AgCuMgSiTe4 (I-4)

This crystal was derived from AgCuCdSiTe4 (I-4) by replacing Cd by Mg.

How was it computed?
We optimised the atoms and lattice with plane-wave r2SCAN, keeping the symmetry. For comparison we relaxed it with the hybrid HSE06, PBEsol and the machine-learned potential PET-OMat-S.

Computing times, on virtual CPUs of a shared AMD EPYC server
Method | k-points | One run
r2SCAN | 8×8×8 | 4.2 min on 1 CPU
PBEsol | 8×8×8 | 2.5 min on 1 CPU
r2SCAN+rVV10 | 8×8×8 | 1.7 min on 1 CPU
HSEsol | 3×3×3 | 99 s on 1 CPU
HSE06 | 3×3×3 | 1.7 min on 1 CPU
PET-OMat-S | n/a | under 1 s on 1 CPU
One run is the wall time to compute the 8-atom cell from scratch, at fixed geometry with those k-points, plus any analysis of its bands, orbitals and charges, which differs between methods. Semilocal runs correct the energies, forces and stresses of HSEsol and HSE06 for a coarse k-mesh, and a single run's time leaves them out.

Spin-orbit coupling is left out of the properties listed below, though the crystal holds Te. The HSE06 k-mesh is coarse, which can put its gap about 0.05 eV off.

Where are the atoms?
The crystal is tetragonal, I-4 (No. 82), with a = 6.250 Å, c = 12.063 Å. Its sites are Si 2c (0, 1/2, 1/4); Cu 2b (0, 0, 1/2); Ag 2a (0, 0, 0); Mg 2d (1/2, 0, 1/4); Te 8g (0.217, 0.256, 0.3767). Mg has 4 Te at 2.84 Å; Si has 4 Te at 2.55 Å; Cu has 4 Te at 2.57 Å.

What is known of its stability?
At 0 K, r2SCAN finds no imaginary vibration at the zone centre.

What does the calculation predict?
Property | r2SCAN | HSE06 | PBEsol | PET-OMat-S
Band gap (eV) | 0.98 | 1.51 | 0.61 | n/a
Formation energy (eV/atom) | −0.336 | −0.396 | −0.226 | −0.276
Volume per atom (Å³) | 29.45 | 29.63 | 28.72 | 30.06
Bulk modulus (GPa) | n/a | n/a | n/a | 43
Harmonic-mean electron mass (m_e) | 0.146 | 0.158 | n/a | n/a
Harmonic-mean hole mass (m_e) | 0.28 | 0.30 | n/a | n/a
Highest TO phonon at Γ (cm⁻¹) | 348 | n/a | 346 | 340

In r2SCAN the gap is direct; the valence edge is mainly Te p and Cu d.